Orthorhombic Cd2Zn2Se3S from first principles

Cd2Zn2Se3S was modelled from CdZnS2 (P-4m2; itself made from CdS by substitution) by replacing 75% of the S by Se in an ordered pattern.

Method
We optimised the atoms and lattice with plane-wave PBEsol in VASP, keeping the symmetry. We then ran the hybrid HSE06@PBE (GPAW) on the result. For comparison we relaxed it with the machine-learned potential PET-OMat-S+D3(BJ).

Computing times, on virtual CPUs of a shared server
Method | k-points | One run
PBEsol (VASP) | 5×5×5 | not given
GLLB-SC (GPAW) | 5×5×5 | 3.6 min on 2 CPUs
HSE06@PBE (GPAW) | 3×3×3 | 6.4 min on 2 CPUs
PET-OMat-S+D3(BJ) | n/a | under 1 s on 1 CPU
One run is the wall time to compute the 8-atom cell from scratch, at fixed geometry with those k-points, plus any analysis of its bands, orbitals and charges, which differs between methods.

The formation energy's elemental references include the S8 molecule.

Structure
{"space_group": "Fmm2 (No. 42)", "abc_angstrom": [8.129, 8.176, 11.705], "angles": [90, 90, 90], "sites": [["Se", "8b", 0.25, 0.25, 0.3627], ["Se", "4a", 0, 0, 0.1366], ["S", "4a", 0, 0, 0.6371], ["Zn", "8d", 0.259, 0, 0.2471], ["Cd", "8c", 0, 0.2573, 0.0034]]}

Properties
Property | Method and value
Band gap (eV) | PBEsol gives 0.83, HSE06@PBE gives 1.84
Formation energy (eV/atom) | PBEsol gives −0.622, PET-OMat-S+D3(BJ) gives −0.631
Volume per atom (Å³) | PBEsol gives 24.31, PET-OMat-S+D3(BJ) gives 24.65
Bulk modulus (GPa) | PBEsol gives 61, PET-OMat-S+D3(BJ) gives 58
Harmonic-mean electron mass (m_e) | PBEsol gives 0.085
Harmonic-mean hole mass (m_e) | PBEsol gives 0.20

In PBEsol the gap is direct in this ordered cell; the valence edge is mainly Se p; the conduction edge is mainly Se s, Zn s and Cd s.

Stability
At 0 K, PBEsol finds no imaginary vibration at the zone centre. Its PBEsol energy of mixing from CdZnS2 and CdZnSe2 in the P-4m2 structure is +3 meV/atom.